Relaxed structures: In4As3P

In In4As3P, every As atom was replaced by N or Sb. Each began in the structure of In4As3P, and the atoms and the lattice relaxed within its symmetry.

In4Sb3P (P-43m), held on the lattice of In4As3P, relaxed in PBE (VASP):
{"group": "P-43m", "cell": {"a": 6.132}, "sites": [["In", "4e", 0.236, 0.236, 0.236], ["P", "1a", 0, 0, 0], ["Sb", "3c", 0, 0.5, 0.5]]}
